Relaxed structures: Ti2Nb2C3N

In Ti2Nb2C3N, one Ti atom in 8 was replaced by Mn, Hf or Pb. All runs used one cell of 32 atoms, in which the atoms and the lattice relaxed.

Ti2Nb2C3N (R-3m), relaxed in PBEsol (our DFT code):
{"group": "R-3m", "cell": {"a": 3.079, "c": 30.209}, "sites": [["C", "3b", 0, 0, 0.5], ["C", "6c", 0, 0, 0.2533], ["N", "3a", 0, 0, 0], ["Nb", "6c", 0, 0, 0.1233], ["Ti", "6c", 0, 0, 0.374]]}

Ti2Nb2C3N (R-3m), relaxed in vdW-DF3-opt1 (Quantum ESPRESSO):
{"group": "R-3m", "cell": {"a": 3.089, "c": 30.321}, "sites": [["C", "3b", 0, 0, 0.5], ["C", "6c", 0, 0, 0.2534], ["N", "3a", 0, 0, 0], ["Nb", "6c", 0, 0, 0.1233], ["Ti", "6c", 0, 0, 0.374]]}

Ti2Nb2C3N (R-3m), relaxed in HSE06 (our DFT code):
{"group": "R-3m", "cell": {"a": 3.08, "c": 30.28}, "sites": [["C", "3b", 0, 0, 0.5], ["C", "6c", 0, 0, 0.2533], ["N", "3a", 0, 0, 0], ["Nb", "6c", 0, 0, 0.1235], ["Ti", "6c", 0, 0, 0.3744]]}

Mn substituting for Ti in Ti2Nb2C3N (R-3m), 1 in 8, relaxed in r2SCAN (our DFT code):
{"group": "R3m", "cell": {"a": 6.19, "c": 30.293}, "sites": [["C", "3a", 0, 0, 0.2539], ["C", "3a", 0, 0, 0.5005], ["C", "3a", 0, 0, 0.7466], ["C", "9b", 0.0007, 0.5004, 0.2538], ["C", "9b", 0.001, 0.5005, 0.5006], ["C", "9b", 0.1667, 0.3334, 0.0799], ["Mn", "3a", 0, 0, 0.6172], ["N", "3a", 0, 0, 0], ["N", "9b", 0, 0.5, 0.9995], ["Nb", "3a", 0, 0, 0.1223], ["Nb", "3a", 0, 0, 0.8781], ["Nb", "9b", 0.0002, 0.5001, 0.1234], ["Nb", "9b", 0.1675, 0.335, 0.2109], ["Ti", "3a", 0, 0, 0.3761], ["Ti", "9b", 0.0036, 0.5018, 0.3731], ["Ti", "9b", 0.169, 0.3379, 0.9606]]}

Mn substituting for Ti in Ti2Nb2C3N (R-3m), 1 in 8, relaxed in PBEsol (our DFT code):
{"group": "R3m", "cell": {"a": 6.146, "c": 30.066}, "sites": [["C", "3a", 0, 0, 0.2539], ["C", "3a", 0, 0, 0.5004], ["C", "3a", 0, 0, 0.7466], ["C", "9b", 0.0014, 0.5007, 0.5006], ["C", "9b", 0.003, 0.5015, 0.2541], ["C", "9b", 0.1667, 0.3334, 0.0798], ["Mn", "3a", 0, 0, 0.6176], ["N", "3a", 0, 0, 0], ["N", "9b", 0.1673, 0.3346, 0.3328], ["Nb", "3a", 0, 0, 0.1224], ["Nb", "3a", 0, 0, 0.8783], ["Nb", "9b", 0.0001, 0.5, 0.1233], ["Nb", "9b", 0.1671, 0.3342, 0.2108], ["Ti", "3a", 0, 0, 0.3757], ["Ti", "9b", 0.0031, 0.5015, 0.3729], ["Ti", "9b", 0.1689, 0.3378, 0.9608]]}

Mn substituting for Ti in Ti2Nb2C3N (R-3m), 1 in 8, relaxed in vdW-DF3-opt1 (Quantum ESPRESSO):
{"group": "R3m", "cell": {"a": 6.166, "c": 30.18}, "sites": [["C", "3a", 0, 0, 0.246], ["C", "3a", 0, 0, 0.7536], ["C", "3a", 0, 0, 0.9996], ["C", "9b", 0.1667, 0.3333, 0.087], ["C", "9b", 0.1674, 0.3347, 0.3327], ["C", "9b", 0.168, 0.3361, 0.5791], ["Mn", "3a", 0, 0, 0.8826], ["N", "3a", 0, 0, 0.5], ["N", "9b", 0.0009, 0.5004, 0.5005], ["Nb", "3a", 0, 0, 0.3777], ["Nb", "3a", 0, 0, 0.6217], ["Nb", "9b", 0.0011, 0.5005, 0.6225], ["Nb", "9b", 0.1667, 0.3335, 0.7101], ["Ti", "3a", 0, 0, 0.1243], ["Ti", "9b", 0.0045, 0.5023, 0.8726], ["Ti", "9b", 0.1682, 0.3365, 0.4605]]}

Mn substituting for Ti in Ti2Nb2C3N (R-3m), 1 in 8, relaxed in HSE06 (our DFT code):
{"group": "R3m", "cell": {"a": 6.154, "c": 30.109}, "sites": [["C", "3a", 0, 0, 0.0006], ["C", "3a", 0, 0, 0.2464], ["C", "3a", 0, 0, 0.7541], ["C", "9b", 0, 0.5, 0.0007], ["C", "9b", 0.1667, 0.3334, 0.5798], ["C", "9b", 0.1685, 0.3371, 0.0866], ["Mn", "3a", 0, 0, 0.1183], ["N", "3a", 0, 0, 0.5], ["N", "9b", 0.0009, 0.5005, 0.4996], ["Nb", "3a", 0, 0, 0.3776], ["Nb", "3a", 0, 0, 0.6224], ["Nb", "9b", 0.0006, 0.5003, 0.6236], ["Nb", "9b", 0.168, 0.336, 0.7111], ["Ti", "3a", 0, 0, 0.8762], ["Ti", "9b", 0.0039, 0.5019, 0.8731], ["Ti", "9b", 0.1686, 0.3372, 0.4603]]}

Hf substituting for Ti in Ti2Nb2C3N (R-3m), 1 in 8, relaxed in r2SCAN (our DFT code):
{"group": "R3m", "cell": {"a": 6.229, "c": 30.588}, "sites": [["C", "3a", 0, 0, 0.0002], ["C", "3a", 0, 0, 0.2472], ["C", "3a", 0, 0, 0.7529], ["C", "9b", 0.0007, 0.5003, 0.0003], ["C", "9b", 0.0065, 0.5033, 0.2478], ["C", "9b", 0.1669, 0.3339, 0.0862], ["Hf", "3a", 0, 0, 0.8726], ["N", "3a", 0, 0, 0.4997], ["N", "9b", 0.1698, 0.3397, 0.8326], ["Nb", "3a", 0, 0, 0.3761], ["Nb", "3a", 0, 0, 0.6245], ["Nb", "9b", 0.1669, 0.3338, 0.71], ["Nb", "9b", 0.1672, 0.3343, 0.9573], ["Ti", "3a", 0, 0, 0.126], ["Ti", "9b", 0.0044, 0.5022, 0.1245], ["Ti", "9b", 0.1674, 0.3347, 0.2082]]}

Hf substituting for Ti in Ti2Nb2C3N (R-3m), 1 in 8, relaxed in PBEsol (our DFT code):
{"group": "R3m", "cell": {"a": 6.187, "c": 30.354}, "sites": [["C", "3a", 0, 0, 0.2528], ["C", "3a", 0, 0, 0.4998], ["C", "3a", 0, 0, 0.747], ["C", "9b", 0.0006, 0.5003, 0.7472], ["C", "9b", 0.167, 0.3341, 0.833], ["C", "9b", 0.1701, 0.3402, 0.5855], ["Hf", "3a", 0, 0, 0.6274], ["N", "3a", 0, 0, 0.0003], ["N", "9b", 0.0071, 0.5035, 0.0009], ["Nb", "3a", 0, 0, 0.1237], ["Nb", "3a", 0, 0, 0.8755], ["Nb", "9b", 0.0003, 0.5002, 0.1233], ["Nb", "9b", 0.0009, 0.5005, 0.8761], ["Ti", "3a", 0, 0, 0.374], ["Ti", "9b", 0.0013, 0.5006, 0.6255], ["Ti", "9b", 0.1687, 0.3374, 0.7085]]}

Hf substituting for Ti in Ti2Nb2C3N (R-3m), 1 in 8, relaxed in vdW-DF3-opt1 (Quantum ESPRESSO):
{"group": "R3m", "cell": {"a": 6.207, "c": 30.463}, "sites": [["C", "3a", 0, 0, 0.253], ["C", "3a", 0, 0, 0.4998], ["C", "3a", 0, 0, 0.7468], ["C", "9b", 0.0005, 0.5003, 0.747], ["C", "9b", 0.167, 0.334, 0.833], ["C", "9b", 0.1701, 0.3403, 0.5856], ["Hf", "3a", 0, 0, 0.6274], ["N", "3a", 0, 0, 0.0003], ["N", "9b", 0.007, 0.5035, 0.0009], ["Nb", "3a", 0, 0, 0.1237], ["Nb", "3a", 0, 0, 0.8756], ["Nb", "9b", 0.0003, 0.5002, 0.1232], ["Nb", "9b", 0.001, 0.5005, 0.8761], ["Ti", "3a", 0, 0, 0.374], ["Ti", "9b", 0.0013, 0.5006, 0.6255], ["Ti", "9b", 0.1687, 0.3374, 0.7085]]}

Hf substituting for Ti in Ti2Nb2C3N (R-3m), 1 in 8, relaxed in HSE06 (our DFT code):
{"group": "R3m", "cell": {"a": 6.192, "c": 30.422}, "sites": [["C", "3a", 0, 0, 0.2528], ["C", "3a", 0, 0, 0.4998], ["C", "3a", 0, 0, 0.747], ["C", "9b", 0.0007, 0.5003, 0.7471], ["C", "9b", 0.167, 0.3341, 0.833], ["C", "9b", 0.1705, 0.3409, 0.5855], ["Hf", "3a", 0, 0, 0.6273], ["N", "3a", 0, 0, 0.0003], ["N", "9b", 0.0076, 0.5038, 0.0009], ["Nb", "3a", 0, 0, 0.124], ["Nb", "3a", 0, 0, 0.8753], ["Nb", "9b", 0.0005, 0.5002, 0.1235], ["Nb", "9b", 0.001, 0.5005, 0.8759], ["Ti", "3a", 0, 0, 0.3742], ["Ti", "9b", 0.0014, 0.5007, 0.625], ["Ti", "9b", 0.1688, 0.3377, 0.709]]}

Pb substituting for Ti in Ti2Nb2C3N (R-3m), 1 in 8, relaxed in r2SCAN (our DFT code):
{"group": "R3m", "cell": {"a": 6.291, "c": 30.691}, "sites": [["C", "3a", 0, 0, 0.0003], ["C", "3a", 0, 0, 0.2478], ["C", "3a", 0, 0, 0.7533], ["C", "9b", 0.0151, 0.5076, 0.2494], ["C", "9b", 0.1671, 0.3343, 0.3339], ["C", "9b", 0.1682, 0.3364, 0.0855], ["N", "3a", 0, 0, 0.4998], ["N", "9b", 0.1811, 0.3622, 0.8304], ["Nb", "3a", 0, 0, 0.3742], ["Nb", "3a", 0, 0, 0.6279], ["Nb", "9b", 0.0001, 0.5001, 0.3765], ["Nb", "9b", 0.1688, 0.3376, 0.9587], ["Pb", "3a", 0, 0, 0.8722], ["Ti", "3a", 0, 0, 0.125], ["Ti", "9b", 0.0081, 0.5041, 0.1236], ["Ti", "9b", 0.1671, 0.3341, 0.2084]]}

Pb substituting for Ti in Ti2Nb2C3N (R-3m), 1 in 8, relaxed in PBEsol (our DFT code):
{"group": "R3m", "cell": {"a": 6.244, "c": 30.466}, "sites": [["C", "3a", 0, 0, 0.2533], ["C", "3a", 0, 0, 0.5003], ["C", "3a", 0, 0, 0.7477], ["C", "9b", 0.0154, 0.5077, 0.7495], ["C", "9b", 0.167, 0.334, 0.834], ["C", "9b", 0.1681, 0.3361, 0.5855], ["N", "3a", 0, 0, 0.9998], ["N", "9b", 0.1804, 0.3607, 0.3304], ["Nb", "3a", 0, 0, 0.1276], ["Nb", "3a", 0, 0, 0.8748], ["Nb", "9b", 0.0005, 0.5002, 0.8765], ["Nb", "9b", 0.1689, 0.3379, 0.4586], ["Pb", "3a", 0, 0, 0.3726], ["Ti", "3a", 0, 0, 0.6243], ["Ti", "9b", 0.0072, 0.5036, 0.624], ["Ti", "9b", 0.1668, 0.3337, 0.708]]}

Pb substituting for Ti in Ti2Nb2C3N (R-3m), 1 in 8, relaxed in vdW-DF3-opt1 (Quantum ESPRESSO):
{"group": "R3m", "cell": {"a": 6.266, "c": 30.56}, "sites": [["C", "3a", 0, 0, 0.0003], ["C", "3a", 0, 0, 0.2475], ["C", "3a", 0, 0, 0.7535], ["C", "9b", 0.0157, 0.5078, 0.2493], ["C", "9b", 0.167, 0.334, 0.334], ["C", "9b", 0.1681, 0.3363, 0.0857], ["N", "3a", 0, 0, 0.4998], ["N", "9b", 0.1807, 0.3613, 0.8304], ["Nb", "3a", 0, 0, 0.3747], ["Nb", "3a", 0, 0, 0.6277], ["Nb", "9b", 0.0005, 0.5003, 0.3766], ["Nb", "9b", 0.1689, 0.3379, 0.9586], ["Pb", "3a", 0, 0, 0.8724], ["Ti", "3a", 0, 0, 0.1244], ["Ti", "9b", 0.0072, 0.5036, 0.1241], ["Ti", "9b", 0.1669, 0.3337, 0.208]]}

Pb substituting for Ti in Ti2Nb2C3N (R-3m), 1 in 8, relaxed in HSE06 (our DFT code):
{"group": "R3m", "cell": {"a": 6.252, "c": 30.497}, "sites": [["C", "3a", 0, 0, 0.0003], ["C", "3a", 0, 0, 0.2477], ["C", "3a", 0, 0, 0.7534], ["C", "9b", 0.0151, 0.5076, 0.2492], ["C", "9b", 0.1673, 0.3346, 0.3339], ["C", "9b", 0.1682, 0.3363, 0.0856], ["N", "3a", 0, 0, 0.4997], ["N", "9b", 0.1806, 0.3613, 0.8304], ["Nb", "3a", 0, 0, 0.3739], ["Nb", "3a", 0, 0, 0.6282], ["Nb", "9b", 0.0003, 0.5001, 0.3764], ["Nb", "9b", 0.169, 0.3379, 0.9588], ["Pb", "3a", 0, 0, 0.8727], ["Ti", "3a", 0, 0, 0.1249], ["Ti", "9b", 0.0075, 0.5038, 0.1235], ["Ti", "9b", 0.1671, 0.3343, 0.2086]]}
